Relaxed structures: V2S5

The crystal structure of V2S5 at 1.5 GPa was changed from I4/mmm to Pbam or P2/m. The composition was held, and the atoms and the lattice relaxed at 1.5 GPa within each structure's symmetry.

V2S5 (Pbam), at 1.5 GPa, relaxed in PBE (VASP):
{"group": "Pbam", "cell": {"a": 6.941, "b": 10.583, "c": 4.208}, "sites": [["S", "2b", 0, 0, 0.5], ["S", "4g", 0.1822, 0.4167, 0], ["S", "4h", 0.0881, 0.692, 0.5], ["V", "4h", 0.234, 0.865, 0.5]]}
